Relaxed structures: Hf2CoAuSn2

One point defect at a time was put into Hf2CoAuSn2: Hf vacancy (10-fold site); Hf vacancy (4-fold site). The perfect cell has 24 atoms. Its lattice was held, and the atoms relaxed.

A neutral Hf vacancy (10-fold site) in Hf2CoAuSn2 (R3m), 24-atom cell, spin-polarized, relaxed in PBEsol (VASP):
{"group": "R3m", "cell": {"a": 8.779, "c": 21.49}, "sites": [["Au", "3a", 0, 0, 0.8768], ["Au", "9b", 0.0044, 0.5022, 0.8766], ["Co", "3a", 0, 0, 0.3742], ["Co", "9b", 0.1714, 0.3428, 0.7049], ["Hf", "3a", 0, 0, 0.2601], ["Hf", "9b", 0.0015, 0.5007, 0.2569], ["Hf", "9b", 0.168, 0.336, 0.077], ["Sn", "3a", 0, 0, 0.0058], ["Sn", "3a", 0, 0, 0.4945], ["Sn", "9b", 0.0084, 0.5042, 0.49], ["Sn", "9b", 0.173, 0.3459, 0.3428]]}

A neutral Hf vacancy (4-fold site) in Hf2CoAuSn2 (R3m), 24-atom cell, spin-polarized, relaxed in PBEsol (VASP):
{"group": "R3m", "cell": {"a": 8.779, "c": 21.49}, "sites": [["Au", "3a", 0, 0, 0.3751], ["Au", "9b", 0.006, 0.503, 0.3765], ["Co", "3a", 0, 0, 0.8789], ["Co", "9b", 0.1672, 0.3344, 0.2056], ["Hf", "3a", 0, 0, 0.2427], ["Hf", "9b", 0.0065, 0.5032, 0.2437], ["Hf", "9b", 0.1668, 0.3336, 0.0917], ["Sn", "3a", 0, 0, 0.5046], ["Sn", "3a", 0, 0, 0.9936], ["Sn", "9b", 0.0001, 0.5001, 0.9928], ["Sn", "9b", 0.0061, 0.5031, 0.5057]]}
